Relaxed structures: Fe2Co3Pt4

The amount of Mn in Fe2Co3Pt4 was varied, by putting it in place of one Fe atom in cells of 36 and 18 atoms. In each cell the atoms and the lattice relaxed.

Fe2Co3Pt4 (C2/m), spin-polarized, relaxed in HSE06:
{"group": "C2/m", "cell": {"a": 8.46, "b": 3.914, "c": 7.954, "beta": 109.28}, "sites": [["Co", "2a", 0, 0, 0], ["Co", "4i", 0.1527, 0.5, 0.5535], ["Fe", "4i", 0.1836, 0.5, 0.2332], ["Pt", "4i", 0.023, 0, 0.3339], ["Pt", "4i", 0.1612, 0.5, 0.8877]]}

Mn substituting for Fe in Fe2Co3Pt4 (C2/m), 12.5% Mn, spin-polarized, relaxed in PBEsol:
36
Lattice="0 -7.4993 0 8.2701 0 -0.0223 -2.3571 3.7496 7.5095" pbc="T T T"
Co 4.146 -5.643 0.007
Co 0.006 -3.75 0
Co 4.146 -1.857 0.007
Co 0 0 0.002
Pt 6.638 -5.628 0.818
Pt 2.497 -3.75 0.843
Pt 6.638 -1.872 0.818
Pt 2.495 0 0.836
Fe 0.868 -5.625 1.711
Fe 5.002 -3.75 1.691
Fe 0.868 -1.874 1.711
Fe 5 0 1.689
Pt 3.412 -5.625 2.505
Pt -0.726 -3.75 2.509
Pt 3.412 -1.875 2.505
Pt -0.723 0 2.516
Co 5.838 -5.623 3.373
Co 1.695 -3.75 3.388
Co 5.838 -1.876 3.373
Co 1.711 0 3.358
Co 4.21 -3.75 4.102
Co 0.067 -1.893 4.1
Co 4.204 0 4.109
Co 0.067 1.893 4.1
Pt 6.633 -3.75 4.975
Pt 2.499 -1.874 4.985
Pt 6.629 0 4.971
Pt 2.499 1.874 4.985
Fe 0.912 -3.75 5.79
Fe 5.046 -1.871 5.775
Mn 0.905 0 5.807
Fe 5.046 1.871 5.775
Pt 3.424 -3.75 6.645
Pt -0.722 -1.879 6.67
Pt 3.424 0 6.656
Pt -0.722 1.879 6.67

Mn substituting for Fe in Fe2Co3Pt4 (C2/m), 12.5% Mn, spin-polarized, relaxed in r2SCAN:
36
Lattice="0 -7.7036 0 8.4091 0 -0.1196 -2.485 3.8518 7.5132" pbc="T T T"
Co 4.218 -5.8 -0.047
Co 4.218 -1.903 -0.047
Co 0.004 0 0.009
Pt 6.761 -5.782 0.745
Pt 6.761 -1.922 0.745
Pt 2.539 -3.852 0.821
Pt 2.55 0 0.801
Fe 0.914 -5.781 1.727
Fe 5.113 -3.852 1.651
Fe 0.914 -1.922 1.727
Fe 5.116 0 1.654
Pt 3.512 -5.776 2.465
Pt -0.699 -3.852 2.521
Pt 3.512 -1.928 2.465
Pt -0.688 0 2.54
Co 5.981 -5.777 3.252
Co 1.777 -3.852 3.323
Co 5.981 -1.927 3.252
Co 1.793 0 3.29
Co 4.136 -3.852 4.072
Co -0.068 -1.951 4.122
Co 4.135 0 4.081
Co -0.068 1.951 4.122
Pt 6.606 -3.852 4.867
Pt 2.418 -1.935 4.925
Pt 6.601 0 4.863
Pt 2.418 1.935 4.925
Fe 0.81 -3.852 5.731
Fe 5.01 -1.921 5.67
Fe 5.01 1.921 5.67
Mn 0.8 0 5.755
Pt 3.396 -3.852 6.584
Pt 3.39 0 6.592
Pt -0.842 -1.934 6.653
Pt -0.842 1.934 6.653
Co -2.48 0 7.511

Mn substituting for Fe in Fe2Co3Pt4 (C2/m), 25% Mn, spin-polarized, relaxed in PBEsol:
18
Lattice="-4.1389 1.8752 0.0101 4.1391 5.626 -0.0109 -1.7813 -1.8745 -7.5057" pbc="T T T"
Co -1.771 -1.856 -7.486
Co -1.765 1.857 -7.49
Pt -3.422 -0.001 -6.661
Pt 0.725 1.878 -6.665
Fe -0.917 0.002 -5.809
Fe -0.911 3.75 -5.798
Pt -2.51 1.874 -4.99
Pt 1.634 3.752 -4.995
Co -0.083 1.878 -4.115
Co -0.069 5.626 -4.141
Co -1.714 0.018 -3.398
Co -1.718 3.735 -3.406
Pt -3.418 1.876 -2.506
Pt 0.715 3.751 -2.519
Fe -0.866 1.873 -1.711
Mn -0.873 5.628 -1.694
Pt -2.491 3.746 -0.838
Pt 1.642 5.629 -0.843

Mn substituting for Fe in Fe2Co3Pt4 (C2/m), 25% Mn, spin-polarized, relaxed in r2SCAN:
18
Lattice="-4.1992 1.9338 0.0581 4.1981 5.7989 -0.0587 -1.7197 -1.9322 -7.4649" pbc="T T T"
Co -1.697 1.911 -7.453
Co -1.707 -1.91 -7.444
Pt -3.368 -0.002 -6.599
Pt 0.826 1.937 -6.642
Fe -0.814 0.002 -5.748
Fe -0.803 3.867 -5.742
Pt 1.796 3.866 -4.982
Pt -2.419 1.935 -4.941
Co 0.069 5.799 -4.167
Co 0.053 1.933 -4.141
Co -1.793 0.028 -3.341
Co -1.795 3.843 -3.348
Pt -3.514 1.944 -2.474
Pt 0.673 3.857 -2.534
Fe -0.909 1.928 -1.721
Mn -0.924 5.803 -1.706
Pt 1.655 5.808 -0.863
Pt -2.537 3.858 -0.806

Mn substituting for Fe in Fe2Co3Pt4 (C2/m), 25% Mn, spin-polarized, relaxed in HSE06:
18
Lattice="-4.2341 1.9669 0.0628 4.2321 5.8964 -0.0631 -1.7262 -1.965 -7.513" pbc="T T T"
Co -5.948 0.003 -7.445
Pt 0.842 1.973 -6.672
Pt -3.354 -0.007 -6.641
Fe -0.743 -0.011 -5.767
Fe -0.754 3.943 -5.777
Pt -2.376 1.969 -4.995
Pt 1.887 3.931 -5.041
Co 0.059 1.975 -4.173
Co 0.117 5.889 -4.182
Co -1.812 0.017 -3.36
Co -1.854 3.919 -3.357
Pt -3.584 1.996 -2.482
Pt 0.624 3.902 -2.546
Fe -0.978 1.962 -1.739
Mn -0.975 5.898 -1.718
Pt 1.65 5.91 -0.876
Pt -2.594 3.919 -0.786
Co 0.006 3.931 -0.001
